Relaxed structures: MoGeSi

Films of MoGeSi with (010) faces were cut to different thicknesses. Each has the bulk's composition, and bare surfaces. Indices refer to the conventional cell of the ordered crystal (Cmmm). On the tetragonal axes of the simpler crystal in which Si and Ge aren't told apart, (010) is of the type {001}. The in-plane lattice was held at the bulk's, and all atoms relaxed.

The (010) surface of MoGeSi (Cmmm), 4.0 Å film, relaxed in PBE (GPAW):
6
Lattice="4.6361 0 0 0 4.6401 0 0 0 15.6734" pbc="T T F"
Ge 2.318 2.32 6.491
Si 0 0 6.644
Mo 2.318 0 7.837
Mo 0 2.32 7.837
Si 0 0 9.03
Ge 2.318 2.32 9.183

The (010) surface of MoGeSi (Cmmm), 12.1 Å film, relaxed in PBE (GPAW):
18
Lattice="4.6361 0 0 0 4.6401 0 0 0 23.7485" pbc="T T F"
Ge 2.318 2.32 6.251
Si 0 0 6.794
Mo 2.318 0 7.835
Mo 0 2.32 7.907
Ge 2.318 2.32 9.101
Si 0 0 9.209
Ge 2.318 0 10.528
Si 0 2.32 10.564
Mo 0 0 11.874
Mo 2.318 2.32 11.874
Ge 2.318 0 13.22
Si 0 2.32 13.184
Si 0 0 14.54
Ge 2.318 2.32 14.648
Mo 0 2.32 15.842
Mo 2.318 0 15.913
Si 0 0 16.955
Ge 2.318 2.32 17.498

The (010) surface of MoGeSi (Cmmm), 16.2 Å film, relaxed in PBE (GPAW):
24
Lattice="4.6361 0 0 0 4.6401 0 0 0 27.7861" pbc="T T F"
Ge 2.318 2.32 6.248
Si 0 0 6.798
Mo 2.318 0 7.837
Mo 0 2.32 7.908
Ge 2.318 2.32 9.093
Si 0 0 9.213
Ge 2.318 0 10.523
Si 0 2.32 10.557
Mo 0 0 11.869
Mo 2.318 2.32 11.867
Ge 2.318 0 13.21
Si 0 2.32 13.156
Si 0 0 14.631
Ge 2.318 2.32 14.577
Mo 2.318 0 15.919
Mo 0 2.32 15.917
Si 0 0 17.229
Ge 2.318 2.32 17.263
Si 0 2.32 18.573
Ge 2.318 0 18.693
Mo 0 0 19.878
Mo 2.318 2.32 19.949
Si 0 2.32 20.988
Ge 2.318 0 21.538
